Relaxed structures: MgCd3S4

In MgCd3S4, one Mg atom in 4 was replaced by Cu or Au. All runs used one cell of 32 atoms, in which the atoms and the lattice relaxed.

MgCd3S4 (R3m), relaxed in PBEsol (VASP):
{"group": "R3m", "cell": {"a": 4.098, "c": 40.042}, "sites": [["Cd", "3a", 0, 0, 0.2516], ["Cd", "3a", 0, 0, 0.5001], ["Cd", "3a", 0, 0, 0.7488], ["Mg", "3a", 0, 0, 0.9994], ["S", "3a", 0, 0, 0.0604], ["S", "3a", 0, 0, 0.3148], ["S", "3a", 0, 0, 0.5631], ["S", "3a", 0, 0, 0.8118]]}

Cu substituting for Mg in MgCd3S4 (R3m), 1 in 4, spin-polarized, relaxed in PBEsol (VASP):
{"group": "R3m", "cell": {"a": 8.16, "c": 39.759}, "sites": [["Cd", "3a", 0, 0, 0.2512], ["Cd", "3a", 0, 0, 0.4998], ["Cd", "3a", 0, 0, 0.7482], ["Cd", "9b", 0.0005, 0.5003, 0.4998], ["Cd", "9b", 0.0021, 0.501, 0.7467], ["Cd", "9b", 0.1687, 0.3374, 0.5859], ["Cu", "3a", 0, 0, 0.0013], ["Mg", "9b", 0.0015, 0.5007, 0.0011], ["S", "3a", 0, 0, 0.188], ["S", "3a", 0, 0, 0.436], ["S", "3a", 0, 0, 0.6851], ["S", "3a", 0, 0, 0.9439], ["S", "9b", 0.0006, 0.5003, 0.9397], ["S", "9b", 0.0141, 0.5071, 0.6835], ["S", "9b", 0.167, 0.3341, 0.7699], ["S", "9b", 0.1671, 0.3341, 0.5222]]}

Au substituting for Mg in MgCd3S4 (R3m), 1 in 4, spin-polarized, relaxed in PBEsol (VASP):
{"group": "R3m", "cell": {"a": 8.197, "c": 39.943}, "sites": [["Au", "3a", 0, 0, 0.0023], ["Cd", "3a", 0, 0, 0.2512], ["Cd", "3a", 0, 0, 0.5003], ["Cd", "3a", 0, 0, 0.7484], ["Cd", "9b", 0.1667, 0.3335, 0.0813], ["Cd", "9b", 0.1668, 0.3336, 0.833], ["Cd", "9b", 0.167, 0.3341, 0.5849], ["Mg", "9b", 0.1674, 0.3347, 0.3339], ["S", "3a", 0, 0, 0.188], ["S", "3a", 0, 0, 0.4371], ["S", "3a", 0, 0, 0.6852], ["S", "3a", 0, 0, 0.9407], ["S", "9b", 0.0001, 0.5, 0.9393], ["S", "9b", 0.1669, 0.3338, 0.77], ["S", "9b", 0.1672, 0.3344, 0.5217], ["S", "9b", 0.1686, 0.3372, 0.0183]]}
